Crystal record: Sn4S7Se (Pm)

The starting structure is that of SnS2 (P-3m1), with 1/8 of the S replaced by Se in one ordered arrangement.

The geometry is from PBE+D3(BJ) (VASP, 450 eV cutoff) under symmetry constraints. Single-point runs followed with the hybrid HSE06 (VASP). Values from the machine-learned potential PET-MAD-S 1.6+D3(BJ) follow a separate relaxation.

Computing times, on virtual CPUs of a shared server
Method | k-points | One run
PBE+D3(BJ) (VASP) | 4×4×4 | 4 min on 2 CPUs
HSE06 (VASP) | 3×2×2 | 8.3 min on 2 CPUs
PET-MAD-S 1.6+D3(BJ) | n/a | under 1 s on 1 CPU
One run is the wall time to compute the 12-atom cell from scratch, at fixed geometry with those k-points, plus any analysis of its bands, orbitals and charges, which differs between methods.

The formation energy's elemental references include the S8 molecule.

Property | Method and value
Band gap (eV) | PBE+D3(BJ) gives 1.10, HSE06 gives 1.89
Formation energy (eV/atom) | PBE+D3(BJ) gives −0.507, PET-MAD-S 1.6+D3(BJ) gives −0.579
Volume per atom (Å³) | PBE+D3(BJ) gives 22.92, PET-MAD-S 1.6+D3(BJ) gives 23.30
Bulk modulus (GPa) | PET-MAD-S 1.6+D3(BJ) gives 39

In PBE+D3(BJ) the gap is indirect; the valence edge is mainly S p; the conduction edge is mainly Sn s and S p.

The measured band gap is 1.92 eV at 300 K (Kudrynskyi et al., 2020; on samples of about this composition whose sites are disordered), while HSE06 gives 1.89 eV.

At 0 K, PET-MAD-S 1.6+D3(BJ) finds no imaginary vibration in a supercell of 48 atoms.

The crystal is monoclinic (Pm). Its primitive cell in extended XYZ format, in Å:
12
Lattice="5.8378 0 0.0005 0 7.3774 0 0.0004 0 6.3872" pbc="T T T"
S 1.485 3.689 1.069
S 4.378 5.55 2.125
S 1.484 5.534 4.253
S 4.378 0 5.328
S 1.497 0 1.069
S 4.378 1.827 2.125
S 1.484 1.843 4.253
Se 4.223 3.689 5.328
Sn 0.019 5.552 0.006
Sn 0.005 0 3.201
Sn 0.019 1.825 0.006
Sn 0.005 3.689 3.175